Relaxed structures: CsKMg2Sb2

One point defect at a time was put into CsKMg2Sb2: Cs vacancy; Cs interstitial. The perfect cell has 24 atoms. Its lattice was held, and the atoms relaxed.

CsKMg2Sb2 (P4mm), relaxed in PBEsol+D3 (SIESTA):
{"group": "P4mm", "cell": {"a": 4.803, "c": 8.627}, "sites": [["Cs", "1a", 0, 0, 0.9973], ["K", "1b", 0.5, 0.5, 0.7001], ["Mg", "2c", 0, 0.5, 0.3629], ["Sb", "1a", 0, 0, 0.5575], ["Sb", "1b", 0.5, 0.5, 0.1717]]}

A neutral Cs vacancy in CsKMg2Sb2 (P4mm), 24-atom cell, relaxed in r2SCAN (VASP):
{"group": "I4mm", "cell": {"a": 9.759, "c": 17.706}, "sites": [["Cs", "2a", 0, 0, 0.5005], ["Cs", "4b", 0, 0.5, 0.0015], ["K", "8c", 0.2415, 0.2415, 0.1496], ["Mg", "8d", 0, 0.2456, 0.8194], ["Mg", "8d", 0, 0.2499, 0.3193], ["Sb", "2a", 0, 0, 0.2269], ["Sb", "2a", 0, 0, 0.7222], ["Sb", "4b", 0, 0.5, 0.2261], ["Sb", "8c", 0.2491, 0.2491, 0.9094]]}

A neutral Cs vacancy in CsKMg2Sb2 (P4mm), 24-atom cell, relaxed in PBEsol (VASP):
{"group": "I4mm", "cell": {"a": 9.691, "c": 17.348}, "sites": [["Cs", "2a", 0, 0, 0.4987], ["Cs", "4b", 0, 0.5, 0.4999], ["K", "8c", 0.2414, 0.2414, 0.1477], ["Mg", "8d", 0, 0.2455, 0.8197], ["Mg", "8d", 0, 0.2499, 0.3202], ["Sb", "2a", 0, 0, 0.2254], ["Sb", "2a", 0, 0, 0.7199], ["Sb", "4b", 0, 0.5, 0.2244], ["Sb", "8c", 0.2487, 0.2487, 0.9132]]}

A neutral Cs vacancy in CsKMg2Sb2 (P4mm), 24-atom cell, relaxed in PBEsol+D3 (SIESTA):
{"group": "I4mm", "cell": {"a": 9.605, "c": 17.254}, "sites": [["Cs", "2a", 0, 0, 0.5005], ["Cs", "4b", 0, 0.5, 0.0024], ["K", "8c", 0.2417, 0.2417, 0.1444], ["Mg", "8d", 0, 0.2455, 0.8201], ["Mg", "8d", 0, 0.2493, 0.3205], ["Sb", "2a", 0, 0, 0.2224], ["Sb", "2a", 0, 0, 0.7182], ["Sb", "4b", 0, 0.5, 0.2231], ["Sb", "8c", 0.2482, 0.2482, 0.916]]}

A neutral Cs interstitial in CsKMg2Sb2 (P4mm), 24-atom cell, relaxed in r2SCAN (VASP):
25
Lattice="0 9.7591 0 -9.7591 0 0 4.8796 4.8796 8.8531" pbc="T T T"
Cs -4.88 4.936 0.042
Cs -4.88 9.703 0.042
Cs 0 2.44 1.319
K -7.269 7.319 2.793
K -2.49 7.319 2.793
K -6.996 2.44 3.045
K -2.763 2.44 3.045
Sb 0 4.975 3.918
Sb 0 9.663 3.918
Sb -4.88 4.951 4.057
Sb -4.88 9.688 4.057
Mg 0 12.199 5.439
Mg -2.397 4.952 5.618
Mg 2.397 4.952 5.618
Mg -2.397 9.687 5.618
Mg 2.397 9.687 5.618
Mg -4.88 12.199 5.591
Mg 0 7.319 5.675
Mg -4.88 7.319 5.753
Sb -2.338 12.199 7.042
Sb 2.338 12.199 7.042
Sb -2.428 7.319 7.316
Sb 2.428 7.319 7.316
Cs -4.88 10.259 8.61
Cs -4.88 14.139 8.61

A neutral Cs interstitial in CsKMg2Sb2 (P4mm), 24-atom cell, relaxed in PBEsol (VASP):
25
Lattice="0 9.6915 0 -9.6915 0 0 4.8457 4.8457 8.6739" pbc="T T T"
Cs -4.846 4.903 0.021
Cs -4.846 9.634 0.021
Cs 0 2.423 1.304
K -7.217 7.269 2.691
K -2.474 7.269 2.691
K -6.916 2.423 2.945
K -2.776 2.423 2.945
Sb 0 4.952 3.801
Sb 0 9.585 3.801
Sb -4.846 4.926 3.954
Sb -4.846 9.611 3.954
Mg 0 12.114 5.318
Mg -2.375 4.921 5.516
Mg 2.375 4.921 5.516
Mg -2.375 9.616 5.516
Mg 2.375 9.616 5.516
Mg -4.846 12.114 5.494
Mg 0 7.269 5.575
Mg -4.846 7.269 5.664
Sb -2.313 12.114 6.962
Sb 2.313 12.114 6.962
Sb -2.405 7.269 7.244
Sb 2.405 7.269 7.244
Cs -4.846 10.161 8.407
Cs -4.846 14.068 8.407

A neutral Cs interstitial in CsKMg2Sb2 (P4mm), 24-atom cell, relaxed in PBEsol+D3 (SIESTA):
25
Lattice="0 9.605 0 -9.605 0 0 4.8025 4.8025 8.6271" pbc="T T T"
Cs -4.803 4.874 0.054
Cs -4.803 9.533 0.054
Cs 0 2.401 1.311
K -7.151 7.204 2.606
K -2.454 7.204 2.606
K -6.811 2.401 2.838
K -2.794 2.401 2.838
Sb 0 4.924 3.757
Sb 0 9.483 3.757
Sb -4.803 4.891 3.906
Sb -4.803 9.517 3.906
Mg 0 12.006 5.275
Mg -2.354 4.879 5.491
Mg 2.354 4.879 5.491
Mg -2.354 9.528 5.491
Mg 2.354 9.528 5.491
Mg -4.803 12.006 5.471
Mg 0 7.204 5.562
Mg -4.803 7.204 5.651
Sb -2.283 12.006 6.964
Sb 2.283 12.006 6.964
Sb -2.379 7.204 7.254
Sb 2.379 7.204 7.254
Cs -4.803 10.096 8.421
Cs -4.803 13.916 8.421
